Relaxed structures: GeSi5N8

Biaxial strain was applied to GeSi5N8 in the (001) plane. Positive strain is tensile. Indices refer to the conventional cell of the ordered crystal (Pm). On the hexagonal axes of the simpler crystal in which Si and Ge aren't told apart, (001) is of the type {10-10}. The atoms and the rest of the lattice relaxed, so that the only stress is the imposed one.

GeSi5N8 (Pm), -3% biaxial strain in the (001) plane, relaxed in PBEsol (VASP):
{"group": "Pm", "cell": {"a": 7.448, "b": 2.851, "c": 7.78, "beta": 118.57}, "sites": [["Ge", "1b", 0.7699, 0.5, 0.1697], ["N", "1a", 0.321, 0, 0.2995], ["N", "1a", 0.337, 0, 0.6741], ["N", "1a", 0.7073, 0, 0.0133], ["N", "1a", 0.9717, 0, 0.6657], ["N", "1b", 0.0379, 0.5, 0.3543], ["N", "1b", 0.2979, 0.5, 0.9746], ["N", "1b", 0.6598, 0.5, 0.3332], ["N", "1b", 0.6665, 0.5, 0.6879], ["Si", "1a", 0.1808, 0, 0.4237], ["Si", "1a", 0.2316, 0, 0.8292], ["Si", "1a", 0.5964, 0, 0.7623], ["Si", "1b", 0.3973, 0.5, 0.2295], ["Si", "1b", 0.8249, 0.5, 0.5831]]}

GeSi5N8 (Pm), -1.5% biaxial strain in the (001) plane, relaxed in PBEsol (VASP):
{"group": "Pm", "cell": {"a": 7.563, "b": 2.895, "c": 7.74, "beta": 119.16}, "sites": [["Ge", "1b", 0.7687, 0.5, 0.1709], ["N", "1a", 0.3248, 0, 0.2992], ["N", "1a", 0.3352, 0, 0.6709], ["N", "1a", 0.7019, 0, 0.015], ["N", "1a", 0.9711, 0, 0.6688], ["N", "1b", 0.0393, 0.5, 0.3474], ["N", "1b", 0.2996, 0.5, 0.9729], ["N", "1b", 0.6615, 0.5, 0.3364], ["N", "1b", 0.6663, 0.5, 0.6916], ["Si", "1a", 0.1797, 0, 0.4171], ["Si", "1a", 0.2323, 0, 0.8281], ["Si", "1a", 0.5932, 0, 0.7615], ["Si", "1b", 0.4007, 0.5, 0.2309], ["Si", "1b", 0.8256, 0.5, 0.5894]]}

GeSi5N8 (Pm), +1.5% biaxial strain in the (001) plane, relaxed in PBEsol (VASP):
{"group": "Pm", "cell": {"a": 7.665, "b": 2.983, "c": 7.679, "beta": 118.95}, "sites": [["Ge", "1b", 0.5941, 0.5, 0.7681], ["N", "1a", 0.0329, 0, 0.3309], ["N", "1a", 0.2934, 0, 0.9699], ["N", "1a", 0.6666, 0, 0.3321], ["N", "1a", 0.6758, 0, 0.6951], ["N", "1b", 0.3226, 0.5, 0.6643], ["N", "1b", 0.3328, 0.5, 0.3019], ["N", "1b", 0.7073, 0.5, 0.0416], ["N", "1b", 0.9675, 0.5, 0.6647], ["Si", "1a", 0.4069, 0, 0.2324], ["Si", "1a", 0.7736, 0, 0.1781], ["Si", "1a", 0.8275, 0, 0.5876], ["Si", "1b", 0.1735, 0.5, 0.4065], ["Si", "1b", 0.2253, 0.5, 0.8268]]}

GeSi5N8 (Pm), +3% biaxial strain in the (001) plane, relaxed in PBEsol (VASP):
{"group": "Pm", "cell": {"a": 7.629, "b": 3.027, "c": 7.643, "beta": 117.63}, "sites": [["Ge", "1b", 0.5929, 0.5, 0.7685], ["N", "1a", 0.036, 0, 0.3332], ["N", "1a", 0.2889, 0, 0.9694], ["N", "1a", 0.6675, 0, 0.3308], ["N", "1a", 0.6715, 0, 0.6932], ["N", "1b", 0.3215, 0.5, 0.6654], ["N", "1b", 0.3355, 0.5, 0.3024], ["N", "1b", 0.7143, 0.5, 0.0424], ["N", "1b", 0.9642, 0.5, 0.6637], ["Si", "1a", 0.4079, 0, 0.232], ["Si", "1a", 0.779, 0, 0.1775], ["Si", "1a", 0.8257, 0, 0.5851], ["Si", "1b", 0.1751, 0.5, 0.409], ["Si", "1b", 0.2201, 0.5, 0.8272]]}

GeSi5N8 (Pm), +3% biaxial strain in the (001) plane, other dimensions held, relaxed in PBEsol (VASP):
{"group": "Pm", "cell": {"a": 7.759, "b": 3.027, "c": 7.773, "beta": 118.78}, "sites": [["Ge", "1b", 0.5943, 0.5, 0.7706], ["N", "1a", 0.0351, 0, 0.3316], ["N", "1a", 0.292, 0, 0.9676], ["N", "1a", 0.6668, 0, 0.3325], ["N", "1a", 0.6747, 0, 0.6966], ["N", "1b", 0.3224, 0.5, 0.6639], ["N", "1b", 0.333, 0.5, 0.2997], ["N", "1b", 0.71, 0.5, 0.0442], ["N", "1b", 0.9652, 0.5, 0.6645], ["Si", "1a", 0.4068, 0, 0.2299], ["Si", "1a", 0.7763, 0, 0.1804], ["Si", "1a", 0.8251, 0, 0.5879], ["Si", "1b", 0.1755, 0.5, 0.4063], ["Si", "1b", 0.2228, 0.5, 0.8243]]}
